Trigonal LaYSeS from first principles

The starting structure is a calculated one from the Alexandria database (agm005197859).

We optimised the atoms and lattice with plane-wave r2SCAN in our DFT code, keeping the symmetry. For comparison we relaxed it with the hybrid HSE06 (our DFT code).

Computing times, on virtual CPUs of a shared AMD EPYC server
Method | k-points | One run
r2SCAN (our DFT code) | 10×10×10 | 76 s on 1 CPU
MS2 (GPAW) | 10×10×10 | not given
HSE12s (our DFT code) | 8×8×8 | 1.8 min on 4 CPUs
HSE06 (our DFT code) | 8×8×8 | 1.9 min on 4 CPUs
One run is the wall time to compute the 4-atom cell from scratch, at fixed geometry with those k-points, plus any analysis of its bands, orbitals and charges, which differs between methods.

The formation energy's elemental references include the S8 molecule. The plasma energy is the unscreened one, from the bands' slopes on the Fermi surface, which was sampled on a fine grid of its own, and not on the k-mesh. It is not the plasmon's energy, which is shifted by transitions between bands. Among metals that have been measured, Drude fits to optical data mostly come within 10% of such values for simple and noble metals. They are up to about 40% lower for transition metals and their compounds, and lower still for strongly correlated ones. The mean over directions is a root mean square, and can be far from the value in any one direction: here the values in the basal plane and along c differ by a factor of up to 1.7. The resistivity is only the part that phonons cause in a perfect, ordered crystal, by the Boltzmann equation with harmonic phonons and no thermal expansion. In tests, half of 74 compounds measured 1.1 to 2 times r2SCAN's value, or 1.2 to 2.1 times PBEsol's, in part from their defects. A quarter measured more, carbides often several times as much, and a few about a third less than was computed. The mean over directions is the inverse of the mean conductivity, and is near a polycrystal's value. HSE06 tends to make a metal's bands too wide and its moments too large, so a GGA is often nearer to measurement.

Formation energy (eV/atom): r2SCAN gives −2.275, HSE06 gives −2.205
Volume per atom (Å³): r2SCAN gives 24.70, HSE06 gives 24.39
Resistivity from phonons at 300 K (mean over directions), in μΩ cm: r2SCAN gives 33.9
Drude plasma energy (mean over directions), in eV: r2SCAN gives 3.56

It has no band gap in r2SCAN, and the states at the Fermi level are mainly La d and Y d. It has none in HSE12s or HSE06 either.

At 0 K, r2SCAN finds no imaginary vibration in a supercell of 256 atoms.

Trigonal, R3m (No. 160, hexagonal axes), with a = 4.080 Å, c = 20.562 Å
S 3a (0, 0, 0.7505)
Se 3a (0, 0, 0.2367)
Y 3a (0, 0, 0.4852)
La 3a (0, 0, 0.0005)